Relaxed structures: PtSe2

In PtSe2, every Pt atom was replaced by Ti, Mo, Sn or W. Each began in the structure of PtSe2, and the atoms and the lattice relaxed within its symmetry.

PtSe2 (R-3m), relaxed in r2SCAN+rVV10 (VASP):
{"group": "R-3m", "cell": {"a": 3.713, "c": 33.271}, "sites": [["Pt", "6c", 0, 0, 0.0804], ["Se", "6c", 0, 0, 0.2132], ["Se", "6c", 0, 0, 0.3745]]}

PtSe2 (R-3m), relaxed in rev-vdW-DF2 (VASP):
{"group": "R-3m", "cell": {"a": 3.752, "c": 31.959}, "sites": [["Pt", "6c", 0, 0, 0.0789], ["Se", "6c", 0, 0, 0.2129], ["Se", "6c", 0, 0, 0.3716]]}

TiSe2 (R-3m), relaxed in r2SCAN+rVV10 (VASP):
{"group": "R-3m", "cell": {"a": 3.543, "c": 37.121}, "sites": [["Se", "6c", 0, 0, 0.2101], ["Se", "6c", 0, 0, 0.3744], ["Ti", "6c", 0, 0, 0.0821]]}

TiSe2 (R-3m), relaxed in rev-vdW-DF2 (VASP):
{"group": "R-3m", "cell": {"a": 3.516, "c": 36.703}, "sites": [["Se", "6c", 0, 0, 0.2092], ["Se", "6c", 0, 0, 0.373], ["Ti", "6c", 0, 0, 0.0818]]}

MoSe2 (R-3m), unstable to distortion according to a learned potential, relaxed in r2SCAN+rVV10 (VASP):
{"group": "R-3m", "cell": {"a": 3.299, "c": 39.027}, "sites": [["Mo", "6c", 0, 0, 0.0837], ["Se", "6c", 0, 0, 0.2062], ["Se", "6c", 0, 0, 0.3737]]}

MoSe2 (R-3m), unstable to distortion according to a learned potential, relaxed in rev-vdW-DF2 (VASP):
{"group": "R-3m", "cell": {"a": 3.278, "c": 38.98}, "sites": [["Mo", "6c", 0, 0, 0.0839], ["Se", "6c", 0, 0, 0.2051], ["Se", "6c", 0, 0, 0.3732]]}

SnSe2 (R-3m), relaxed in r2SCAN+rVV10 (VASP):
{"group": "R-3m", "cell": {"a": 3.83, "c": 37.64}, "sites": [["Se", "6c", 0, 0, 0.209], ["Se", "6c", 0, 0, 0.3739], ["Sn", "6c", 0, 0, 0.0825]]}

SnSe2 (R-3m), relaxed in rev-vdW-DF2 (VASP):
{"group": "R-3m", "cell": {"a": 3.867, "c": 36.722}, "sites": [["Se", "6c", 0, 0, 0.2082], ["Se", "6c", 0, 0, 0.3714], ["Sn", "6c", 0, 0, 0.0816]]}

WSe2 (R-3m), unstable to distortion according to a learned potential, relaxed in r2SCAN+rVV10 (VASP):
{"group": "R-3m", "cell": {"a": 3.313, "c": 39.08}, "sites": [["Se", "6c", 0, 0, 0.2063], ["Se", "6c", 0, 0, 0.3742], ["W", "6c", 0, 0, 0.0839]]}

WSe2 (R-3m), unstable to distortion according to a learned potential, relaxed in rev-vdW-DF2 (VASP):
{"group": "R-3m", "cell": {"a": 3.281, "c": 39.278}, "sites": [["Se", "6c", 0, 0, 0.2051], ["Se", "6c", 0, 0, 0.3737], ["W", "6c", 0, 0, 0.0842]]}

SnSe2 (R-3m), held on the lattice of PtSe2, relaxed in r2SCAN+rVV10 (VASP):
{"group": "R-3m", "cell": {"a": 3.713, "c": 33.286}, "sites": [["Se", "6c", 0, 0, 0.2041], ["Se", "6c", 0, 0, 0.3684], ["Sn", "6c", 0, 0, 0.0822]]}

SnSe2 (R-3m), held on the lattice of PtSe2, relaxed in rev-vdW-DF2 (VASP):
{"group": "R-3m", "cell": {"a": 3.752, "c": 31.965}, "sites": [["Se", "6c", 0, 0, 0.2023], ["Se", "6c", 0, 0, 0.3656], ["Sn", "6c", 0, 0, 0.0817]]}
